Relaxed structures: V2WB6

One point defect at a time was put into V2WB6: B vacancy; V vacancy; W-on-V antisite. The perfect cell has 27 atoms. Its lattice was held, and the atoms relaxed.

A neutral B vacancy in V2WB6 (P6/mmm), 27-atom cell, relaxed in r2SCAN (VASP):
26
Lattice="5.2284 0 3.0911 -2.6142 4.5279 3.0911 -2.6142 -4.5279 3.0911" pbc="T T T"
W 0.021 0 0.015
B -0.873 -1.523 1.545
B -0.873 1.523 1.545
V 2.614 -1.515 3.096
W 0.018 0 3.075
V 2.614 1.515 3.096
B 1.712 -3.018 4.638
B -0.878 -1.548 4.634
B 0.88 -1.528 4.626
B -1.746 0 4.625
B 1.765 0 4.596
B 3.475 0 4.629
B -0.878 1.548 4.634
B 0.88 1.528 4.626
B 1.712 3.018 4.638
B -1.721 -3.029 4.651
B -3.462 0 4.668
B -1.721 3.029 4.651
V -2.614 -1.511 6.175
V 2.609 -1.514 6.18
W -0.007 0 6.181
V -2.614 1.511 6.175
V 2.609 1.514 6.18
B 0.875 -1.527 7.729
B 0.875 1.527 7.729
B -1.801 0 7.758

A neutral B vacancy in V2WB6 (P6/mmm), 27-atom cell, relaxed in PBEsol (VASP):
26
Lattice="5.2198 0 3.0696 -2.6099 4.5205 3.0696 -2.6099 -4.5205 3.0696" pbc="T T T"
W 0.019 0 0.015
B -0.87 -1.521 1.534
B -0.87 1.521 1.534
V 2.609 -1.514 3.076
W 0.02 0 3.053
V 2.609 1.514 3.076
B -1.713 -3.029 4.617
B 1.708 -3.014 4.606
B -0.877 -1.545 4.601
B 0.879 -1.525 4.595
B -3.456 0 4.633
B -1.744 0 4.592
B 1.762 0 4.567
B 3.469 0 4.598
B -0.877 1.545 4.601
B 0.879 1.525 4.595
B -1.713 3.029 4.617
B 1.708 3.014 4.606
V -2.609 -1.509 6.132
V 2.605 -1.512 6.137
W -0.009 0 6.139
V -2.609 1.509 6.132
V 2.605 1.512 6.137
B 0.874 -1.524 7.676
B -1.81 0 7.702
B 0.874 1.524 7.676

A neutral V vacancy in V2WB6 (P6/mmm), 27-atom cell, relaxed in r2SCAN (VASP):
{"group": "R32", "cell": {"a": 9.056, "c": 9.273}, "sites": [["B", "18f", 0.1077, 0.2185, 0.6606], ["B", "18f", 0.1087, 0.2198, 0.3381], ["B", "18f", 0.1091, 0.2222, 0.001], ["V", "6c", 0, 0, 0.1671], ["V", "9e", 0, 0.3338, 0.5], ["W", "9e", 0, 0.6665, 0.5]]}

A neutral V vacancy in V2WB6 (P6/mmm), 27-atom cell, relaxed in PBEsol (VASP):
{"group": "R32", "cell": {"a": 9.041, "c": 9.209}, "sites": [["B", "18f", 0.1077, 0.2186, 0.1604], ["B", "18f", 0.1088, 0.2199, 0.8383], ["B", "18f", 0.1091, 0.2221, 0.501], ["V", "6c", 0, 0, 0.3324], ["V", "9d", 0, 0.334, 0], ["W", "9d", 0, 0.6662, 0]]}

A neutral W-on-V antisite in V2WB6 (P6/mmm), 27-atom cell, relaxed in r2SCAN (VASP):
{"group": "R32", "cell": {"a": 9.056, "c": 9.273}, "sites": [["B", "18f", 0.1085, 0.2205, 0.9995], ["B", "18f", 0.1088, 0.2222, 0.3297], ["B", "18f", 0.1095, 0.2229, 0.6702], ["V", "6c", 0, 0, 0.1663], ["V", "9e", 0, 0.3322, 0.5], ["W", "3b", 0, 0, 0.5], ["W", "9e", 0, 0.667, 0.5]]}

A neutral W-on-V antisite in V2WB6 (P6/mmm), 27-atom cell, relaxed in PBEsol (VASP):
{"group": "R32", "cell": {"a": 9.041, "c": 9.209}, "sites": [["B", "18f", 0.1086, 0.2206, 0.4995], ["B", "18f", 0.1088, 0.2222, 0.8296], ["B", "18f", 0.1095, 0.2228, 0.1703], ["V", "6c", 0, 0, 0.334], ["V", "9d", 0, 0.3322, 0], ["W", "3a", 0, 0, 0], ["W", "9d", 0, 0.6672, 0]]}
